Computed properties of Ca2AlGaN2 (P4mm)

This crystal was modelled from Ca2InGaN2 (P4mm) by replacing In by Al.

r2SCAN: meta-GGA DFT (VASP), gave the structure
PBEsol: plane-wave DFT (VASP), relaxed for itself
SevenNet-0: machine-learned potential, relaxed for itself
LDA: plane-wave DFT (GPAW), relaxed for itself

Computing times, on virtual CPUs of a shared AMD EPYC server
Method | k-points | One run
r2SCAN (VASP) | 10×10×5 | not given
PBEsol (VASP) | 10×10×5 | not given
LDA (GPAW) | 10×10×5 | 2.9 min on 2 CPUs
SCAN (GPAW) | 10×10×5 | 3.2 min on 6 CPUs
HSE06 (VASP) | 8×8×4 | not given
SevenNet-0 | n/a | under 1 s on 1 CPU
One run is the wall time to compute the 6-atom cell from scratch, at fixed geometry with those k-points, plus any analysis of its bands, orbitals and charges, which differs between methods. HSE06 (VASP) takes its exact exchange from every second k-point along each axis.

Optical values are for the mean permittivity over polarisations, from direct transitions, broadened by 0.1 eV or more, and lack excitons, local fields and phonons. They have a k-mesh of their own (24×24×12), which can leave them a few per cent off. Free electrons have Gaussian fillings of 0.2 eV here, and an assumed damping of 0.1 eV. In tests on known metals, the reflectance of orange or red light was typically 5 points off, but up to 30 in coloured ones such as copper and gold. In tests on known crystals, the index and extinction at 193 nm were typically 0.1 off, and at times 0.6. The density of states is a broadened average over interpolated bands, and can be 20% or more from the value at the Fermi level itself. A review of the runs doubts the density of states, as the k-mesh, or the interpolation on it, may be too coarse.

The crystal is tetragonal (P4mm). Its primitive cell in extended XYZ format, in Å:
6
Lattice="3.549 0 0 0 3.549 0 0 0 7.5815" pbc="T T T"
N 0 0 2.431
N 1.775 1.775 7.375
Ca 0 0 7.55
Ca 1.775 1.775 2.201
Ga 1.775 1.775 5.516
Al 0 0 4.222

Formation energy (eV/atom): r2SCAN gives −0.923, PBEsol gives −0.859, SevenNet-0 gives −0.774, LDA gives −0.975
Volume per atom (Å³): r2SCAN gives 15.92, PBEsol gives 15.58, SevenNet-0 gives 15.94, LDA gives 15.16
Reflectance at 589 nm (%): r2SCAN gives 19.4, PBEsol gives 29.2
Refractive index at 589 nm: r2SCAN gives 2.19, PBEsol gives 2.60
Extinction coefficient at 193 nm: r2SCAN gives 1.34, PBEsol gives 1.56
Bulk modulus (GPa): SevenNet-0 gives 69
Density of states at E_F (states/eV per atom): r2SCAN gives 0.14, PBEsol gives 0.15, LDA gives 0.15

It has no band gap in r2SCAN. It has none in HSE06 either. RPA@r2SCAN in the program VASP has no result, as it didn't converge within the allowed steps.

At 0 K, SevenNet-0 finds no imaginary vibration in a supercell of 24 atoms.